Magnetic moments of Cs6V2O7 (P21/c)

The starting structure is that of Rb6Ge2O7 (P21/c), with Ge replaced by V, and Rb replaced by Cs.

Method
VASP relaxed the atoms and the lattice in PBE+U, with PBE PAW potentials (O, V_pv, Cs_sv), a 520 eV cutoff, Gaussian smearing of 0.05 eV, U = 3.25 eV on V d and 4×2×2 k-points along the computed cell's own vectors. r2SCAN was run once at that geometry, with no U, from the same starting spins. The spins are collinear and spin–orbit coupling is left out, so no moment has an orbital part. An atom's moment is the part within a sphere round it, so the atoms' moments needn't add up to the cell's. In a test, such moments on V to Ni lay typically 0.2 to 0.4 μB from measured ordered moments. In a test, a search of spin orders like the one below ended with antiparallel spins for three in four known antiferromagnets, and with parallel ones for seven in eight ferromagnets.

Computing times, on virtual CPUs of a shared server
Method | k-points | Work | Runs | Total CPU time
PBE+U (VASP) | 4×2×2 | 1 cell of 30 atoms, relaxed | 15 | 30 h
r2SCAN (VASP) | 4×2×2 | 1 cell of 30 atoms, fixed geometry | 1 | 4.5 h
A total includes any relaxation, mostly from another method's geometry, and further runs for band edges, spin states, other properties or references, whose cells and meshes can differ.

The PBE+U formation energy is against the pure elements, each relaxed by the same method but with no U on V. It includes the fitted corrections of Wang et al. (2021) that the Materials Project uses: −0.687 eV for each O and −1.700 eV for each V. In a test on known compounds, such values lay typically 0.05 eV per atom from measured enthalpies, and over 0.18 in one case of ten. It doesn't show whether the crystal is stable against other compounds.

Structure
The crystal is monoclinic (P21/c). Its 30-atom cell in fractional coordinates:
a, b, c = 7.311, 10.073, 12.477 Å; α, β, γ = 90°, 125.32°, 90°
O 0.5026 0.2864 0.5724
O 0.5 0 0.5
O 0.5 0.5 0
O 0.7362 0.0886 0.7819
O 0.4974 0.7864 0.9276
O 0.4974 0.7136 0.4276
O 0.5026 0.2136 0.0724
O 0.9121 0.3347 0.1172
O 0.0879 0.8347 0.3828
O 0.0879 0.6653 0.8828
O 0.9121 0.1653 0.6172
O 0.7362 0.4114 0.2819
O 0.2638 0.9114 0.2181
O 0.2638 0.5886 0.7181
V 0.6782 0.3641 0.1258
V 0.6782 0.1359 0.6258
V 0.3218 0.6359 0.8742
V 0.3218 0.8641 0.3742
Cs 0.5899 0.7923 0.7207
Cs 0.5899 0.7077 0.2207
Cs 0.4101 0.2077 0.2793
Cs 0.0523 0.3536 0.9221
Cs 0.9477 0.8536 0.5779
Cs 0.9477 0.6464 0.0779
Cs 0.0523 0.1464 0.4221
Cs 0.7913 0.4698 0.5441
Cs 0.2087 0.9698 0.9559
Cs 0.2087 0.5302 0.4559
Cs 0.7913 0.0302 0.0441
Cs 0.4101 0.2923 0.7793

Spin moments in μB, in the same order of atoms:
PBE+U: 0.01 0.00 0.00 −0.02 −0.01 −0.01 0.01 −0.03 0.03 0.03 −0.03 −0.02 0.02 0.02 0.95 0.95 −0.95 −0.95 0.00 0.00 0.00 0.00 0.00 0.00 0.00 0.00 0.00 0.00 0.00 0.00
r2SCAN: 0.02 0.00 0.00 −0.02 −0.02 −0.02 0.02 −0.03 0.03 0.03 −0.03 −0.02 0.02 0.02 0.87 0.87 −0.87 −0.87 0.00 0.00 0.00 0.00 0.00 0.00 0.00 0.00 0.00 0.00 0.00 0.00

Results
Property | Method and value
Net spin moment of the 30-atom cell | PBE+U gives 0.00 μB, r2SCAN gives 0.00 μB
Formation energy | PBE+U gives −2.070 eV/atom
Volume | PBE+U gives 24.99 Å³ per atom

In PBE+U the state given has antiparallel spins that cancel, and a gap at the computed k-points. Its spins started with sizes of 3 μB on V. The crystal was first relaxed from a start with parallel spins, and two other patterns of signs were then tried at that geometry. The lower lay 116 meV per atom of V below the first state, so it was relaxed in its turn and is the one given. The first had parallel spins, with a net moment of 4.00 μB for this cell. An order that wasn't tried may lie lower. The relaxation kept the symmetry of the atoms and their starting spins. Any distortions of under 0.02 Å were then averaged out.